Computed properties of AgScSnS4 (Imma)

AgScSnS4 was built from AgBiSnS4 (Imma) by replacing Bi by Sc.

The geometry is from r2SCAN (our DFT code, 500 eV cutoff) under symmetry constraints. Single-point runs followed with the hybrid HSE06 (our DFT code).

Computing times, on virtual CPUs of a shared AMD EPYC server
Method | k-points | One run
r2SCAN (our DFT code) | 5×5×5 | 82 s on 1 CPU
MGGAC (VASP) | 5×5×5 | not given
HSE06 (our DFT code) | 3×3×3 | 61 s on 2 CPUs
HISS+SOC (our DFT code) | 3×3×3 | 2.4 min on 6 CPUs
One run is the wall time to compute the 14-atom cell from scratch, at fixed geometry with those k-points, plus any analysis of its bands, orbitals and charges, which differs between methods.

The formation energy's elemental references include the S8 molecule. For the thermal conductivity, force constants were fitted to randomly displaced supercells, with k-meshes of their own, for the phonons' Boltzmann equation with three-phonon, four-phonon and isotope scattering. The crystal is perfect, ordered and at its 0 K volume, and conduction and scattering by electrons are left out. With r2SCAN or PBEsol, half of about 90 measured crystals came within a fifth and nine in ten within a factor of 2, not counting the softest and most anharmonic, for which no value is given. Heat that tunnels between modes is added, by Wigner's formula. A learned potential lacks long-range dipole forces, and is typically 10 to 25% from DFT.

The crystal is orthorhombic (Imma). Its primitive cell in extended XYZ format, in Å:
14
Lattice="-3.8178 3.7878 5.3895 3.8178 -3.7878 5.3895 3.8178 3.7878 -5.3895" pbc="T T T"
S 0 3.921 2.625
S 3.818 -0.133 2.765
S 3.818 3.655 -2.765
S 0 0.133 8.154
S 1.753 5.682 0.137
S 2.065 -1.894 5.253
S 2.065 1.894 5.526
S 1.753 1.894 -0.137
Ag 3.818 1.894 1.246
Ag 0 1.894 4.143
Sn 1.909 -1.894 2.695
Sn 1.909 1.894 -2.695
Sc 0 3.788 0
Sc 0 0 0

At 0 K, r2SCAN finds no imaginary vibration at the zone centre.

Band gap (eV): r2SCAN gives 0.37, HSE06 gives 0.91
Formation energy (eV/atom): r2SCAN gives −1.067
Volume per atom (Å³): r2SCAN gives 22.27
Mean lattice thermal conductivity at 300 K (W/(m K)): r2SCAN gives 2.19

In r2SCAN the valence edge is mainly S p and Ag d; the conduction edge is mainly Sn s, Sc d and S p. The hybrid HISS+SOC in our DFT code disagrees on the band gap, giving 1.31 eV. Local-orbital LDA in the program CP2K disagrees on the band gap, giving 0.00 eV.